Relaxed structures: NbIrSn

In NbIrSn, every Sn atom was replaced by Ge or Pb. Each began in the structure of NbIrSn, and the atoms and the lattice relaxed within its symmetry.

NbIrSn (F-43m), relaxed in PBEsol (Quantum ESPRESSO):
{"group": "F-43m", "cell": {"a": 6.164}, "sites": [["Ir", "4c", 0.25, 0.25, 0.25], ["Nb", "4a", 0, 0, 0], ["Sn", "4b", 0, 0, 0.5]]}

NbIrSn (F-43m), relaxed in WC (GPAW):
{"group": "F-43m", "cell": {"a": 6.171}, "sites": [["Ir", "4c", 0.25, 0.25, 0.25], ["Nb", "4a", 0, 0, 0], ["Sn", "4b", 0, 0, 0.5]]}

NbIrSn (F-43m), relaxed in rSCAN (GPAW):
{"group": "F-43m", "cell": {"a": 6.195}, "sites": [["Ir", "4c", 0.25, 0.25, 0.25], ["Nb", "4a", 0, 0, 0], ["Sn", "4b", 0, 0, 0.5]]}

NbIrSn (F-43m), relaxed in r2SCANh (VASP):
{"group": "F-43m", "cell": {"a": 6.187}, "sites": [["Ir", "4c", 0.25, 0.25, 0.25], ["Nb", "4a", 0, 0, 0], ["Sn", "4b", 0, 0, 0.5]]}

NbIrSn (F-43m), relaxed in HSE06 (VASP):
{"group": "F-43m", "cell": {"a": 6.175}, "sites": [["Ir", "4c", 0.25, 0.25, 0.25], ["Nb", "4a", 0, 0, 0], ["Sn", "4b", 0, 0, 0.5]]}

NbIrSn (F-43m), relaxed in optB88-vdW (SIESTA):
{"group": "F-43m", "cell": {"a": 6.244}, "sites": [["Ir", "4c", 0.25, 0.25, 0.25], ["Nb", "4a", 0, 0, 0], ["Sn", "4b", 0, 0, 0.5]]}

NbIrGe (F-43m), relaxed in WC (GPAW):
{"group": "F-43m", "cell": {"a": 5.962}, "sites": [["Ge", "4b", 0, 0, 0.5], ["Ir", "4c", 0.25, 0.25, 0.25], ["Nb", "4a", 0, 0, 0]]}

NbIrGe (F-43m), relaxed in rSCAN (GPAW):
{"group": "F-43m", "cell": {"a": 5.977}, "sites": [["Ge", "4b", 0, 0, 0.5], ["Ir", "4c", 0.25, 0.25, 0.25], ["Nb", "4a", 0, 0, 0]]}

NbIrGe (F-43m), relaxed in r2SCANh (VASP):
{"group": "F-43m", "cell": {"a": 5.972}, "sites": [["Ge", "4b", 0, 0, 0.5], ["Ir", "4c", 0.25, 0.25, 0.25], ["Nb", "4a", 0, 0, 0]]}

NbIrGe (F-43m), relaxed in optB88-vdW (SIESTA):
{"group": "F-43m", "cell": {"a": 6.031}, "sites": [["Ge", "4b", 0, 0, 0.5], ["Ir", "4c", 0.25, 0.25, 0.25], ["Nb", "4a", 0, 0, 0]]}

NbIrPb (F-43m), relaxed in WC (GPAW):
{"group": "F-43m", "cell": {"a": 6.256}, "sites": [["Ir", "4c", 0.25, 0.25, 0.25], ["Nb", "4a", 0, 0, 0], ["Pb", "4b", 0, 0, 0.5]]}

NbIrPb (F-43m), relaxed in rSCAN (GPAW):
{"group": "F-43m", "cell": {"a": 6.282}, "sites": [["Ir", "4c", 0.25, 0.25, 0.25], ["Nb", "4a", 0, 0, 0], ["Pb", "4b", 0, 0, 0.5]]}

NbIrPb (F-43m), relaxed in r2SCANh (VASP):
{"group": "F-43m", "cell": {"a": 6.272}, "sites": [["Ir", "4c", 0.25, 0.25, 0.25], ["Nb", "4a", 0, 0, 0], ["Pb", "4b", 0, 0, 0.5]]}

NbIrPb (F-43m), relaxed in optB88-vdW (SIESTA):
{"group": "F-43m", "cell": {"a": 6.336}, "sites": [["Ir", "4c", 0.25, 0.25, 0.25], ["Nb", "4a", 0, 0, 0], ["Pb", "4b", 0, 0, 0.5]]}

NbIrGe (F-43m), held on the lattice of NbIrSn, relaxed in r2SCAN (VASP):
{"group": "F-43m", "cell": {"a": 6.205}, "sites": [["Ge", "4b", 0, 0, 0.5], ["Ir", "4c", 0.25, 0.25, 0.25], ["Nb", "4a", 0, 0, 0]]}

NbIrGe (F-43m), held on the lattice of NbIrSn, relaxed in PBEsol (Quantum ESPRESSO):
{"group": "F-43m", "cell": {"a": 6.164}, "sites": [["Ge", "4b", 0, 0, 0.5], ["Ir", "4c", 0.25, 0.25, 0.25], ["Nb", "4a", 0, 0, 0]]}

NbIrGe (F-43m), held on the lattice of NbIrSn, relaxed in WC (GPAW):
{"group": "F-43m", "cell": {"a": 6.171}, "sites": [["Ge", "4b", 0, 0, 0.5], ["Ir", "4c", 0.25, 0.25, 0.25], ["Nb", "4a", 0, 0, 0]]}

NbIrGe (F-43m), held on the lattice of NbIrSn, relaxed in rSCAN (GPAW):
{"group": "F-43m", "cell": {"a": 6.195}, "sites": [["Ge", "4b", 0, 0, 0.5], ["Ir", "4c", 0.25, 0.25, 0.25], ["Nb", "4a", 0, 0, 0]]}

NbIrGe (F-43m), held on the lattice of NbIrSn, relaxed in r2SCANh (VASP):
{"group": "F-43m", "cell": {"a": 6.187}, "sites": [["Ge", "4b", 0, 0, 0.5], ["Ir", "4c", 0.25, 0.25, 0.25], ["Nb", "4a", 0, 0, 0]]}

NbIrGe (F-43m), held on the lattice of NbIrSn, relaxed in HSE06 (VASP):
{"group": "F-43m", "cell": {"a": 6.175}, "sites": [["Ge", "4b", 0, 0, 0.5], ["Ir", "4c", 0.25, 0.25, 0.25], ["Nb", "4a", 0, 0, 0]]}

NbIrGe (F-43m), held on the lattice of NbIrSn, relaxed in optB88-vdW (SIESTA):
{"group": "F-43m", "cell": {"a": 6.245}, "sites": [["Ge", "4b", 0, 0, 0.5], ["Ir", "4c", 0.25, 0.25, 0.25], ["Nb", "4a", 0, 0, 0]]}
